Computed properties of Sr4Al5Cd (Amm2)

This crystal was modelled from Sr2Ga3 (Cmcm) by replacing 83.3% of the Ga by Al in an ordered pattern, then replacing Ga by Cd.

Our DFT code relaxed the cell in r2SCAN, with our DFT code's soft PAW datasets, plane waves to 500 eV, Gaussian smearing of 0.1 eV. A copy was also relaxed with the hybrid HSE06 (our DFT code), PBEsol (our DFT code) and the machine-learned potential SevenNet-0.

Computing times, on virtual CPUs of a shared AMD EPYC server
Method | k-points | One run
r2SCAN (our DFT code) | 7×6×6 | 2.2 min on 1 CPU
PBEsol (our DFT code) | 7×6×6 | 76 s on 1 CPU
rMS-RPBEl (VASP) | 7×6×6 | not given
r2SCAN (our DFT code, second run) | 7×6×6 | 3 min on 4 CPUs
HSE06 (our DFT code) | 7×6×6 | 72 s on 8 CPUs
SevenNet-0 | n/a | under 1 s on 1 CPU
One run is the wall time to compute the 10-atom cell from scratch, at fixed geometry with those k-points, plus any analysis of its bands, orbitals and charges, which differs between methods.

A machine-learned potential finds that this structure, once disturbed, distorts and gains at least 39 meV per atom. HSE06 tends to make a metal's bands too wide and its moments too large, so a GGA is often nearer to measurement. The density of states is a broadened average over interpolated bands, and can be 20% or more from the value at the Fermi level itself.

The crystal is orthorhombic (Amm2). Its primitive cell in fractional coordinates:
a, b, c = 4.631, 4.47, 14.696 Å; α, β, γ = 81.25°, 90°, 90°
Al 0.75 0.6179 0.7642
Al 0.25 0.3833 0.2333
Al 0.25 0.4743 0.0513
Al 0.75 0.3346 0.3308
Al 0.25 0.6663 0.6675
Cd 0.75 0.5236 0.9529
Sr 0.75 0.9285 0.1431
Sr 0.25 0.0712 0.8577
Sr 0.75 0.2049 0.5903
Sr 0.25 0.7955 0.409

Property | r2SCAN | HSE06 | PBEsol | SevenNet-0
Formation energy (eV/atom) | −0.243 | −0.213 | −0.193 | −0.220
Volume per atom (Å³) | 30.07 | 29.89 | 28.43 | 31.18
Bulk modulus (GPa) | 33 | n/a | 24 | 32
Density of states at E_F (states/eV per atom) | 0.61 | 0.50 | 0.66 | n/a
Shear modulus (GPa) | 23 | n/a | n/a | 11
Debye temperature from elasticity (K) | 278 | n/a | n/a | 200
Highest phonon at Γ (cm⁻¹) | n/a | n/a | 307 | 302

It has no band gap in r2SCAN. It has none in HSE06 either.

At 0 K, PBEsol finds no imaginary vibration at the zone centre.